Sr3CaZn2 (P4mm)

The starting structure is a calculated one from the Open Quantum Materials Database.

Method
r2SCAN: meta-GGA DFT (our DFT code), gave the structure
HSE06: hybrid DFT (our DFT code), at the r2SCAN geometry
PBEsol: plane-wave DFT (our DFT code), relaxed for itself
MACE-MPA-0: machine-learned potential, relaxed for itself

Computing times, on virtual CPUs of a shared AMD EPYC server
Method | k-points | One run
r2SCAN (our DFT code) | 11×11×3 | 83 s on 1 CPU
r2SCAN (VASP) | 11×11×3 | not given
PBEsol (our DFT code) | 11×11×3 | 34 s on 1 CPU
r2SCAN+SOC (our DFT code) | 11×11×3 | 2.7 min on 1 CPU
HSE06 (our DFT code) | 10×10×3 | 81 s on 8 CPUs
MACE-MPA-0 | n/a | under 1 s on 1 CPU
One run is the wall time to compute the 6-atom cell from scratch, at fixed geometry with those k-points, plus any analysis of its bands, orbitals and charges, which differs between methods.

HSE06 tends to make a metal's bands too wide and its moments too large, so a GGA is often nearer to measurement. The density of states is a broadened average over interpolated bands, and can be 20% or more from the value at the Fermi level itself.

Structure
data_Sr3CaZn2
_symmetry_space_group_name_H-M 'P4mm'
_symmetry_Int_Tables_number 99
_cell_length_a 3.89
_cell_length_b 3.89
_cell_length_c 14.094
_cell_angle_alpha 90
_cell_angle_beta 90
_cell_angle_gamma 90
loop_
_atom_site_label
_atom_site_fract_x
_atom_site_fract_y
_atom_site_fract_z
Ca1 0.5 0.5 0.7767
Zn1 0 0 0.6598
Zn2 0.5 0.5 0.1381
Sr1 0 0 0.0032
Sr2 0 0 0.2721
Sr3 0.5 0.5 0.5201

Properties
Formation energy (eV/atom): r2SCAN gives −0.132, PBEsol gives −0.115, MACE-MPA-0 gives −0.139
Volume per atom (Å³): r2SCAN gives 35.54, PBEsol gives 33.66, MACE-MPA-0 gives 35.85
Bulk modulus (GPa): PBEsol gives 21, MACE-MPA-0 gives 21
Density of states at E_F (states/eV per atom): r2SCAN gives 0.82, HSE06 gives 0.66, PBEsol gives 0.82
Shear modulus (GPa): PBEsol gives 15, MACE-MPA-0 gives 14
Debye temperature from elasticity (K): PBEsol gives 207, MACE-MPA-0 gives 204
Highest phonon at Γ (cm⁻¹): PBEsol gives 152, MACE-MPA-0 gives 134

It has no band gap in r2SCAN. It has none in HSE06 either.

Stability
At 0 K, PBEsol finds no imaginary vibration at the zone centre.